Relaxed structures: Ga3AlN4

One point defect at a time was put into strained Ga3AlN4: N vacancy (site 2 of 4); Li interstitial. The perfect cell has 32 atoms. Its lattice was held, and the atoms relaxed.

Ga3AlN4 (P3m1), under +3% of biaxial strain in the (0001) plane, relaxed in PBEsol:
{"group": "P3m1", "cell": {"a": 3.26, "c": 10.127}, "sites": [["Al", "1a", 0, 0, 0.7472], ["Ga", "1a", 0, 0, 0.2475], ["Ga", "1b", "1/3", "2/3", 0.5006], ["Ga", "1b", "1/3", "2/3", 0.9948], ["N", "1a", 0, 0, 0.4415], ["N", "1a", 0, 0, 0.935], ["N", "1b", "1/3", "2/3", 0.1887], ["N", "1b", "1/3", "2/3", 0.6947]]}

A neutral N vacancy (site 2 of 4) in Ga3AlN4 (P3m1), under +3% of biaxial strain in the (0001) plane, 32-atom cell, spin-polarized, relaxed in PBEsol:
{"group": "P3m1", "cell": {"a": 6.519, "c": 10.127}, "sites": [["Al", "1a", 0, 0, 0.7467], ["Al", "3d", 0.0012, 0.5006, 0.7479], ["Ga", "1a", 0, 0, 0.2479], ["Ga", "1b", "1/3", "2/3", 0.0059], ["Ga", "1b", "1/3", "2/3", 0.5004], ["Ga", "3d", 0.0037, 0.5018, 0.2442], ["Ga", "3d", 0.3324, 0.1662, 0.9951], ["Ga", "3d", 0.3335, 0.1667, 0.4997], ["N", "1a", 0, 0, 0.4419], ["N", "1a", 0, 0, 0.9343], ["N", "1b", "1/3", "2/3", 0.6944], ["N", "3d", 0.0009, 0.5005, 0.4397], ["N", "3d", 0.0017, 0.5009, 0.9367], ["N", "3d", 0.3321, 0.1661, 0.1884], ["N", "3d", 0.3339, 0.167, 0.6948]]}

A neutral Li interstitial in Ga3AlN4 (P3m1), under +3% of biaxial strain in the (0001) plane, 32-atom cell, relaxed in PBEsol:
{"group": "P3m1", "cell": {"a": 6.519, "c": 10.127}, "sites": [["Al", "1b", "1/3", "2/3", 0.7456], ["Al", "3d", 0.3444, 0.1722, 0.7533], ["Ga", "1b", "1/3", "2/3", 0.2397], ["Ga", "1c", "2/3", "1/3", 0.5002], ["Ga", "1c", "2/3", "1/3", 0], ["Ga", "3d", 0.1667, 0.3334, 0.995], ["Ga", "3d", 0.1728, 0.3457, 0.4918], ["Ga", "3d", 0.3328, 0.1664, 0.2475], ["Li", "1a", 0, 0, 0.6126], ["N", "1b", "1/3", "2/3", 0.4342], ["N", "1b", "1/3", "2/3", 0.9322], ["N", "1c", "2/3", "1/3", 0.1916], ["N", "1c", "2/3", "1/3", 0.6963], ["N", "3d", 0.1633, 0.3266, 0.6927], ["N", "3d", 0.1662, 0.3324, 0.1876], ["N", "3d", 0.3311, 0.1656, 0.4432], ["N", "3d", 0.3351, 0.1676, 0.9373]]}
